Relaxed structures: Sr2PdAg

One point defect at a time was put into Sr2PdAg: Pd vacancy; Ag vacancy; O interstitial. The perfect cell has 32 atoms. Its lattice was held, and the atoms relaxed.

A neutral Pd vacancy in Sr2PdAg (P21/m), 32-atom cell, relaxed in r2SCAN:
31
Lattice="0 -9.2511 0 3.2429 -4.6256 8.0976 -9.2635 0 8.0979" pbc="T T T"
Sr 0.029 -5.782 3.488
Sr 0.017 -10.408 3.555
Sr -3.043 -8.063 4.579
Sr -3.043 -3.501 4.579
Pd -6.145 -8.088 5.798
Pd 0.121 -8.086 5.779
Pd -6.145 -3.475 5.798
Pd 0.121 -3.478 5.779
Ag 1.675 -5.782 6.295
Ag -4.557 -1.156 6.336
Ag 1.654 -10.408 6.373
Ag -4.608 -5.782 6.412
Sr -7.621 -1.156 7.426
Sr -1.355 -10.408 7.497
Sr -7.643 -5.782 7.528
Sr -1.369 -5.782 7.511
Sr 1.588 -12.734 8.696
Sr -4.644 -8.177 8.662
Sr 1.588 -8.081 8.696
Sr -4.644 -3.387 8.662
Ag -1.436 -12.709 9.848
Ag -7.724 -8.181 9.827
Ag -1.436 -8.106 9.848
Ag -7.724 -3.382 9.827
Pd -6.128 -10.407 10.401
Pd 0.126 -10.408 10.405
Pd 0.117 -5.782 10.419
Sr -2.95 -10.407 11.642
Sr -2.832 -5.782 11.655
Sr -6.086 -8.17 12.701
Sr -6.086 -3.394 12.701

A neutral Pd vacancy in Sr2PdAg (P21/m), 32-atom cell, relaxed in PBEsol:
31
Lattice="0 -9.1941 0 3.2012 -4.5971 7.9454 -9.0984 0 7.9272" pbc="T T T"
Sr 0.021 -5.746 3.42
Sr 0.022 -10.343 3.48
Sr -2.984 -8.016 4.491
Sr -2.984 -3.476 4.491
Pd -6.037 -8.04 5.675
Pd 0.133 -8.035 5.663
Pd -6.037 -3.453 5.675
Pd 0.133 -3.458 5.663
Ag 1.66 -5.746 6.177
Ag -4.475 -1.149 6.2
Ag 1.637 -10.343 6.255
Ag -4.521 -5.746 6.276
Sr -7.486 -1.149 7.285
Sr -1.329 -10.343 7.351
Sr -7.511 -5.746 7.366
Sr -1.337 -5.746 7.361
Sr 1.581 -12.656 8.527
Sr -4.548 -8.128 8.482
Sr 1.581 -8.031 8.527
Sr -4.548 -3.364 8.482
Ag -7.576 -8.114 9.632
Ag -7.576 -3.379 9.632
Ag -1.4 -12.634 9.656
Ag -1.4 -8.053 9.656
Pd -6.013 -10.343 10.193
Pd 0.137 -10.343 10.201
Pd 0.126 -5.746 10.218
Sr -2.887 -10.343 11.405
Sr -2.785 -5.746 11.416
Sr -5.96 -8.121 12.456
Sr -5.96 -3.371 12.456

A neutral Ag vacancy in Sr2PdAg (P21/m), 32-atom cell, relaxed in r2SCAN:
31
Lattice="0 -9.2511 0 3.2429 -4.6256 8.0976 -9.2635 0 8.0979" pbc="T T T"
Sr 0.03 -10.408 3.494
Sr 0.074 -5.782 3.615
Sr -3.062 -8.095 4.557
Sr -3.062 -3.469 4.557
Pd 0.042 -8.189 5.757
Pd -6.137 -8.093 5.805
Pd -6.137 -3.471 5.805
Pd 0.042 -3.375 5.757
Ag 1.669 -10.407 6.335
Ag -4.573 -5.782 6.348
Ag -4.577 -1.156 6.352
Sr -1.257 -5.782 7.421
Sr -1.382 -10.407 7.487
Sr -7.618 -5.782 7.503
Sr -7.535 -1.156 7.541
Sr 1.592 -12.691 8.69
Sr -4.639 -8.07 8.712
Sr 1.592 -8.124 8.69
Sr -4.639 -3.494 8.712
Ag -1.432 -12.728 9.829
Ag -1.432 -8.087 9.829
Ag -7.691 -8.087 9.86
Ag -7.691 -3.477 9.86
Pd 0.121 -5.782 10.35
Pd -6.129 -10.408 10.428
Pd 0.113 -10.408 10.396
Pd -6.152 -5.782 10.446
Sr -2.97 -10.408 11.635
Sr -2.969 -5.782 11.639
Sr -6.094 -8.091 12.688
Sr -6.094 -3.473 12.688

A neutral Ag vacancy in Sr2PdAg (P21/m), 32-atom cell, relaxed in PBEsol:
31
Lattice="0 -9.1941 0 3.2012 -4.5971 7.9454 -9.0984 0 7.9272" pbc="T T T"
Sr 0.034 -10.343 3.428
Sr 0.072 -5.746 3.532
Sr -2.999 -8.044 4.472
Sr -2.999 -3.449 4.472
Pd 0.061 -8.126 5.65
Pd -6.03 -8.046 5.681
Pd -6.03 -3.446 5.681
Pd 0.061 -3.367 5.65
Ag 1.654 -10.343 6.215
Ag -4.491 -5.746 6.213
Ag -4.495 -1.149 6.22
Sr -1.349 -10.343 7.343
Sr -7.486 -5.746 7.348
Sr -1.236 -5.746 7.285
Sr -7.414 -1.149 7.384
Sr 1.583 -12.615 8.524
Sr 1.583 -8.072 8.524
Sr -4.548 -8.022 8.531
Sr -4.548 -3.471 8.531
Ag -1.391 -12.647 9.637
Ag -1.391 -8.04 9.637
Ag -7.552 -8.039 9.658
Ag -7.552 -3.453 9.658
Pd -6.018 -10.343 10.22
Pd 0.132 -10.343 10.194
Pd -6.037 -5.746 10.23
Pd 0.132 -5.746 10.158
Sr -2.911 -10.343 11.396
Sr -2.904 -5.746 11.397
Sr -5.969 -8.037 12.435
Sr -5.969 -3.456 12.435

A neutral O interstitial in Sr2PdAg (P21/m), 32-atom cell, relaxed in r2SCAN:
33
Lattice="0 -9.2511 0 3.2429 -4.6256 8.0976 -9.2635 0 8.0979" pbc="T T T"
Sr 0.073 -10.407 3.536
Sr 0.016 -5.782 3.551
Sr -3.025 -8.114 4.581
Sr -3.025 -3.45 4.581
Pd -6.151 -8.109 5.742
Pd -6.151 -3.455 5.742
Pd 0.086 -8.111 5.83
Pd 0.086 -3.453 5.83
Ag -4.664 -5.782 6.129
Ag -4.59 -1.156 6.328
Ag 1.658 -10.408 6.36
Ag 1.588 -5.782 6.383
Sr -1.359 -10.408 7.522
Sr -7.658 -5.782 7.464
Sr -7.549 -1.156 7.479
Sr -1.546 -5.782 7.68
Sr 1.632 -12.74 8.69
Sr 1.632 -8.075 8.69
Sr -4.587 -7.847 8.701
Sr -4.587 -3.717 8.701
O -3.492 -5.782 9.036
Ag -7.684 -8.134 9.826
Ag -7.684 -3.43 9.826
Ag -1.301 -12.647 9.897
Ag -1.301 -8.168 9.897
Pd -6.134 -10.407 10.433
Pd 0.246 -10.408 10.437
Pd 0.214 -5.782 10.442
Pd -6.408 -5.782 10.515
Sr -2.968 -5.782 11.383
Sr -3.009 -10.408 11.566
Sr -6.099 -8.076 12.693
Sr -6.099 -3.488 12.693

A neutral O interstitial in Sr2PdAg (P21/m), 32-atom cell, relaxed in PBEsol:
33
Lattice="0 -9.1941 0 3.2012 -4.5971 7.9454 -9.0984 0 7.9272" pbc="T T T"
Sr 0.072 -10.343 3.465
Sr 0.01 -5.746 3.481
Sr -2.963 -8.074 4.497
Sr -2.963 -3.419 4.497
Pd -6.036 -8.058 5.617
Pd -6.036 -3.435 5.617
Pd 0.102 -8.063 5.718
Pd 0.102 -3.43 5.718
Ag -4.568 -5.746 5.996
Ag 1.644 -10.343 6.243
Ag -4.51 -1.149 6.207
Ag 1.58 -5.746 6.255
Sr -7.515 -5.746 7.312
Sr -7.433 -1.149 7.326
Sr -1.33 -10.343 7.384
Sr -1.492 -5.746 7.509
Sr 1.624 -12.66 8.525
Sr 1.624 -8.027 8.525
Sr -4.503 -7.81 8.516
Sr -4.503 -3.683 8.516
O -3.437 -5.746 8.841
Ag -7.543 -8.08 9.63
Ag -7.543 -3.413 9.63
Ag -1.269 -12.586 9.705
Ag -1.269 -8.101 9.705
Pd -6.021 -10.343 10.214
Pd 0.234 -10.343 10.243
Pd 0.224 -5.746 10.238
Pd -6.279 -5.746 10.308
Sr -2.911 -5.746 11.174
Sr -2.944 -10.343 11.321
Sr -5.971 -8.031 12.442
Sr -5.971 -3.462 12.442
